Computed properties of ZrTi3Ni4Ge4 (P-43m)

ZrTi3Ni4Ge4 was modelled from TiPtGe (F-43m) by replacing Pt by Ni, then replacing 25% of the Ti by Zr in an ordered pattern.

How was it computed?
Structure relaxed by HSE06 in our DFT code. Also run on that structure: RPA@r2SCAN (VASP). Relaxed separately: r2SCAN (our DFT code).

Computing times, on virtual CPUs of a shared AMD EPYC server
Method | k-points | One run
HSE06 (our DFT code) | 5×5×5 | 82 s on 4 CPUs
r2SCAN (our DFT code) | 5×5×5 | 48 s on 1 CPU
r2SCAN+rVV10 (our DFT code) | 5×5×5 | 29 s on 1 CPU
PBE0 (our DFT code) | 3×3×3 | 1.9 min on 1 CPU
RPA@r2SCAN (VASP) | n/a | not given
One run is the wall time to compute the 12-atom cell from scratch, at fixed geometry with those k-points, plus any analysis of its bands, orbitals and charges, which differs between methods. Semilocal runs correct the energies, forces and stresses of PBE0 (our DFT code) for a coarse k-mesh, and a single run's time leaves them out. The RPA's time for a cell covers about twenty starts of its program, on the primitive cell and several k-meshes, which count as one run.

The properties listed below are for a state with no moment on Ni. The RPA's numerical error is about 5 meV per atom in a crystal with a clear gap and 15 in one without, or at times three times that, so it doesn't resolve smaller differences. Its formation energies count from magnetic elements whose own energies can be 0.1 to 0.2 eV per atom off.

Where are the atoms?
Cubic, P-43m (No. 215), with a = 5.669 Å
Zr 1a (0, 0, 0)
Ti 3c (0, 1/2, 1/2)
Ge 1b (1/2, 1/2, 1/2), 3d (0, 0, 1/2)
Ni 4e (0.255, 0.255, 0.745)

What does the calculation predict?
Property | Method and value
Band gap (eV) | HSE06 gives 0.84, r2SCAN gives 0.75
Formation energy (eV/atom) | HSE06 gives −0.786, r2SCAN gives −0.764, RPA@r2SCAN gives −0.699
Volume per atom (Å³) | HSE06 gives 15.18, r2SCAN gives 15.30
Bulk modulus (GPa) | HSE06 gives 160, r2SCAN gives 156
Harmonic-mean electron mass (m_e) | r2SCAN gives 0.879
Harmonic-mean hole mass (m_e) | r2SCAN gives 0.74

In HSE06 the gap is direct in this ordered cell. PBE0 typically makes a semiconductor's gap 0.5 eV too wide. The hybrid PBE0 in our DFT code disagrees on the band gap, giving 1.49 eV.

What is known of its stability?
At 0 K, PBEsol in our DFT code finds no imaginary vibration at the zone centre. Its HSE06 energy of mixing from TiNiGe and ZrNiGe in the F-43m structure is +18 meV/atom. In RPA@r2SCAN (VASP), at the HSE06 geometry, this crystal's energy of mixing from TiNiGe and ZrNiGe in the F-43m structure is 16.4 meV/atom.